Relaxed structures: TiGe2

In TiGe2, every Ti atom was replaced by Hf or Ta. Each began in the structure of TiGe2, and the atoms and the lattice relaxed within its symmetry.

TiGe2 (Fddd), relaxed in GAM (VASP):
{"group": "Fddd", "origin": 2, "cell": {"a": 4.942, "b": 8.364, "c": 8.85}, "sites": [["Ge", "16f", 0.125, 0.2921, 0.125], ["Ti", "8b", 0.125, 0.125, 0.625]]}

TiGe2 (Fddd), relaxed in HSEsol (our DFT code):
{"group": "Fddd", "origin": 2, "cell": {"a": 4.964, "b": 8.511, "c": 8.653}, "sites": [["Ge", "16f", 0.125, 0.2934, 0.125], ["Ti", "8b", 0.125, 0.125, 0.625]]}

HfGe2 (Fddd), relaxed in GAM (VASP):
{"group": "Fddd", "origin": 2, "cell": {"a": 5.145, "b": 8.681, "c": 9.182}, "sites": [["Ge", "16f", 0.125, 0.2875, 0.125], ["Hf", "8b", 0.125, 0.125, 0.625]]}

TaGe2 (Fddd), relaxed in GAM (VASP) (doubtful: it relaxed to a cell whose proportions differ from the given one's by over 8%):
{"group": "Fddd", "origin": 2, "cell": {"a": 4.912, "b": 8.358, "c": 9.124}, "sites": [["Ge", "16f", 0.125, 0.2864, 0.125], ["Ta", "8b", 0.125, 0.125, 0.625]]}

TaGe2 (Fddd), relaxed in HSEsol (our DFT code):
{"group": "Fddd", "origin": 2, "cell": {"a": 4.918, "b": 8.739, "c": 8.799}, "sites": [["Ge", "16g", 0.125, 0.125, 0.4699], ["Ta", "8a", 0.125, 0.125, 0.125]]}

TaGe2 (Fddd), relaxed in optB88-vdW (CP2K):
{"group": "Fddd", "origin": 2, "cell": {"a": 5.083, "b": 8.924, "c": 9.024}, "sites": [["Ge", "16g", 0.125, 0.125, 0.4654], ["Ta", "8a", 0.125, 0.125, 0.125]]}

HfGe2 (Fddd), held on the lattice of TiGe2, relaxed in GAM (VASP):
{"group": "Fddd", "origin": 2, "cell": {"a": 4.941, "b": 8.365, "c": 8.849}, "sites": [["Ge", "16f", 0.125, 0.2871, 0.125], ["Hf", "8b", 0.125, 0.125, 0.625]]}
